Orthorhombic V4ReMo3 from first principles

V4ReMo3 was derived from VMo (Cmmm) by replacing 25% of the Mo by W in an ordered pattern, then replacing W by Re.

How was it computed?
The geometry is from r2SCAN (our DFT code, 500 eV cutoff) under symmetry constraints. Values from the hybrid HSE06 (our DFT code) and PBEsol (our DFT code) follow a separate relaxation.

Computing times, on virtual CPUs of a shared AMD EPYC server
Method | k-points | One run
r2SCAN (our DFT code) | 9×9×9 | 69 s on 1 CPU
r2SCAN (VASP) | 9×9×9 | not given
PBEsol (our DFT code) | 9×9×9 | 58 s on 1 CPU
OFR2 (VASP) | 9×9×9 | not given
r2SCAN+rVV10 (our DFT code) | 9×9×9 | 44 s on 1 CPU
HSE06 (our DFT code) | 7×7×7 | 43 s on 6 CPUs
HISS (our DFT code) | 7×7×7 | 49 s on 6 CPUs
One run is the wall time to compute the 8-atom cell from scratch, at fixed geometry with those k-points, plus any analysis of its bands, orbitals and charges, which differs between methods.

HSE06 tends to make a metal's bands too wide and its moments too large, so a GGA is often nearer to measurement. The density of states is a broadened average over interpolated bands, and can be 20% or more from the value at the Fermi level itself.

Where are the atoms?
data_V4ReMo3
_symmetry_space_group_name_H-M 'Fmmm'
_symmetry_Int_Tables_number 69
_cell_length_a 6.125
_cell_length_b 8.44
_cell_length_c 8.83
_cell_angle_alpha 90
_cell_angle_beta 90
_cell_angle_gamma 90
loop_
_atom_site_label
_atom_site_fract_x
_atom_site_fract_y
_atom_site_fract_z
V1 0.25 0.25 0
V2 0 0.25 0.25
Re1 0 0 0
Mo1 0.25 0 0.25
Mo2 0 0 0.5

What does the calculation predict?
Formation energy (eV/atom): r2SCAN gives −0.191, HSE06 gives −0.222, PBEsol gives −0.169
Volume per atom (Å³): r2SCAN gives 14.26, HSE06 gives 14.05, PBEsol gives 13.99
Bulk modulus (GPa): HSE06 gives 266, PBEsol gives 258
Density of states at E_F (states/eV per atom): r2SCAN gives 0.64, HSE06 gives 0.54, PBEsol gives 0.64
Shear modulus (GPa): PBEsol gives 105
Debye temperature from elasticity (K): PBEsol gives 447

It has no band gap in r2SCAN, and the states at the Fermi level are mainly V d and Mo d. It has none in HSE06 or HISS either.

What is known of its stability?
At 0 K, r2SCAN finds no imaginary vibration at the zone centre, though the machine-learned potential SevenNet-0 finds almost no stiffness against one strain.